Magnetic moments of Ni3PO4F3 (R3)

The starting structure is that of Sn3PO4F3 (R3), with Sn replaced by Ni.

VASP relaxed the atoms and the lattice in PBE+U, with PBE PAW potentials (O, F, P, Ni_pv), a 520 eV cutoff, Gaussian smearing of 0.05 eV, U = 6.2 eV on Ni d and 4×4×3 k-points along the computed cell's own vectors. r2SCAN was run once at that geometry, with no U, from the same starting spins. The spins are collinear and spin–orbit coupling is left out, so no moment has an orbital part. An atom's moment is the part within a sphere round it, so the atoms' moments needn't add up to the cell's. In a test, such moments on V to Ni lay typically 0.2 to 0.4 μB from measured ordered moments. In a test, a search of spin orders like the one below ended with antiparallel spins for three in four known antiferromagnets, and with parallel ones for seven in eight ferromagnets.

Computing times, on virtual CPUs of a shared Intel Xeon server
Method | k-points | Work | Runs | Total CPU time
PBE+U (VASP) | 4×4×3 | 1 cell of 22 atoms, relaxed | 11 | 24 h
r2SCAN (VASP) | 4×4×3 | 1 cell of 22 atoms, fixed geometry | 1 | 4 h
A total includes any relaxation, mostly from another method's geometry, and further runs for band edges, spin states, other properties or references, whose cells and meshes can differ.

A machine-learned potential finds that the relaxed structure, once disturbed, distorts and gains about 61 meV per atom or more. The PBE+U formation energy is against the pure elements, each relaxed by the same method but with no U on Ni. It includes the fitted corrections of Wang et al. (2021) that the Materials Project uses: −0.687 eV for each O, −0.462 eV for each F and −2.541 eV for each Ni. In a test on known compounds, such values lay typically 0.05 eV per atom from measured enthalpies, and over 0.18 in one case of ten. It doesn't show whether the crystal is stable against other compounds.

Property | Method and value
Net spin moment of the 22-atom cell | PBE+U gives 0.00 μB, r2SCAN gives 0.00 μB
Formation energy | PBE+U gives −2.008 eV/atom
Volume | PBE+U gives 14.84 Å³ per atom

In PBE+U the state given has antiparallel spins that cancel, and a gap at the computed k-points. Its spins started with sizes of 3 μB on Ni. The cell was doubled to hold this order. The crystal was first relaxed from a start with parallel spins, and two other patterns of signs were then tried at that geometry. The lower lay 8 meV per atom of Ni below the first state, so it was relaxed in its turn and is the one given. The first had parallel spins, with a net moment of 12.00 μB for this cell. So small a difference leaves the true order open. The relaxation kept the symmetry of the atoms and their starting spins. Any distortions of under 0.02 Å were then averaged out.

The crystal is trigonal (R3). Its 22-atom cell in extended XYZ format, in Å:
22
Lattice="5.7816 -3.338 -1.4099 -5.7816 -3.338 -1.4099 0 0 -8.4596" pbc="T T T"
O 0 0 -6.726
O -0.018 -1.504 -8.681
O -4.47 -2.602 -5.861
O -1.293 -5.908 -7.271
O 0 0 -2.497
O -0.019 -1.504 -4.451
O -4.47 -2.602 -1.631
O -1.293 -5.908 -3.041
F 0.454 -3.842 -9.905
F 2.228 -1.811 -7.085
F 3.1 -4.362 -8.495
F 0.454 -3.842 -5.675
F 2.228 -1.811 -2.855
F 3.1 -4.362 -4.265
P 0 0 -4.089
P 0 0 -8.318
Ni 0.461 -2.005 -6.291
Ni 3.815 -2.735 -7.701
Ni 1.506 -5.274 -9.111
Ni 0.461 -2.005 -2.062
Ni 3.815 -2.735 -3.471
Ni 1.506 -5.274 -4.881

Spin moments in μB, in the same order of atoms:
PBE+U: 0.02 −0.03 0.03 −0.03 −0.02 0.03 −0.03 0.03 0.00 0.00 0.00 0.00 0.00 0.00 0.00 0.00 1.81 −1.81 1.81 −1.81 1.81 −1.81
r2SCAN: 0.03 −0.05 0.05 −0.05 −0.03 0.05 −0.05 0.05 0.01 0.01 −0.01 −0.01 −0.01 0.01 0.00 0.00 1.71 −1.71 1.71 −1.71 1.71 −1.71